Relaxed structures: Sr3Mg2Ag2As4

In Sr3Mg2Ag2As4, every As atom was replaced by P, Sb or Bi. Each began in the structure of Sr3Mg2Ag2As4, and the atoms and the lattice relaxed within its symmetry.

Sr3Mg2Ag2As4 (P-3m1), relaxed in r2SCAN (VASP):
{"group": "P-3m1", "cell": {"a": 4.489, "c": 15.807}, "sites": [["Ag", "2d", "1/3", "2/3", 0.8659], ["As", "2d", "1/3", "2/3", 0.1337], ["As", "2d", "1/3", "2/3", 0.6105], ["Mg", "2d", "1/3", "2/3", 0.4398], ["Sr", "1a", 0, 0, 0], ["Sr", "2c", 0, 0, 0.2673]]}

Sr3Mg2Ag2As4 (P-3m1), relaxed in rSCAN (VASP):
{"group": "P-3m1", "cell": {"a": 4.488, "c": 15.798}, "sites": [["Ag", "2d", "1/3", "2/3", 0.8658], ["As", "2d", "1/3", "2/3", 0.1336], ["As", "2d", "1/3", "2/3", 0.6105], ["Mg", "2d", "1/3", "2/3", 0.4399], ["Sr", "1a", 0, 0, 0], ["Sr", "2c", 0, 0, 0.2673]]}

Sr3Mg2Ag2As4 (P-3m1), relaxed in TPSSh (VASP):
{"group": "P-3m1", "cell": {"a": 4.505, "c": 15.722}, "sites": [["Ag", "2d", "1/3", "2/3", 0.8663], ["As", "2d", "1/3", "2/3", 0.1331], ["As", "2d", "1/3", "2/3", 0.6116], ["Mg", "2d", "1/3", "2/3", 0.439], ["Sr", "1a", 0, 0, 0], ["Sr", "2c", 0, 0, 0.2665]]}

Sr3Mg2Ag2Sb4 (P-3m1), relaxed in PBEsol (VASP):
{"group": "P-3m1", "cell": {"a": 4.718, "c": 16.275}, "sites": [["Ag", "2d", "1/3", "2/3", 0.8669], ["Mg", "2d", "1/3", "2/3", 0.4386], ["Sb", "2d", "1/3", "2/3", 0.1307], ["Sb", "2d", "1/3", "2/3", 0.6171], ["Sr", "1a", 0, 0, 0], ["Sr", "2c", 0, 0, 0.2625]]}

Sr3Mg2Ag2Bi4 (P-3m1), relaxed in PBEsol (VASP):
{"group": "P-3m1", "cell": {"a": 4.835, "c": 16.402}, "sites": [["Ag", "2d", "1/3", "2/3", 0.8639], ["Bi", "2d", "1/3", "2/3", 0.1283], ["Bi", "2d", "1/3", "2/3", 0.6196], ["Mg", "2d", "1/3", "2/3", 0.4389], ["Sr", "1a", 0, 0, 0], ["Sr", "2c", 0, 0, 0.2616]]}

Sr3Mg2Ag2Bi4 (P-3m1), relaxed in rSCAN (VASP):
{"group": "P-3m1", "cell": {"a": 4.879, "c": 16.744}, "sites": [["Ag", "2d", "1/3", "2/3", 0.8656], ["Bi", "2d", "1/3", "2/3", 0.13], ["Bi", "2d", "1/3", "2/3", 0.6172], ["Mg", "2d", "1/3", "2/3", 0.4397], ["Sr", "1a", 0, 0, 0], ["Sr", "2c", 0, 0, 0.2624]]}

Sr3Mg2Ag2Sb4 (P-3m1), held on the lattice of Sr3Mg2Ag2As4, relaxed in r2SCAN (VASP):
{"group": "P-3m1", "cell": {"a": 4.489, "c": 15.799}, "sites": [["Ag", "2d", "1/3", "2/3", 0.8665], ["Mg", "2d", "1/3", "2/3", 0.4398], ["Sb", "2d", "1/3", "2/3", 0.1306], ["Sb", "2d", "1/3", "2/3", 0.6174], ["Sr", "1a", 0, 0, 0], ["Sr", "2c", 0, 0, 0.2631]]}

Sr3Mg2Ag2Sb4 (P-3m1), held on the lattice of Sr3Mg2Ag2As4, relaxed in PBEsol (VASP):
{"group": "P-3m1", "cell": {"a": 4.458, "c": 15.617}, "sites": [["Ag", "2d", "1/3", "2/3", 0.8647], ["Mg", "2d", "1/3", "2/3", 0.4399], ["Sb", "2d", "1/3", "2/3", 0.129], ["Sb", "2d", "1/3", "2/3", 0.6198], ["Sr", "1a", 0, 0, 0], ["Sr", "2c", 0, 0, 0.2627]]}
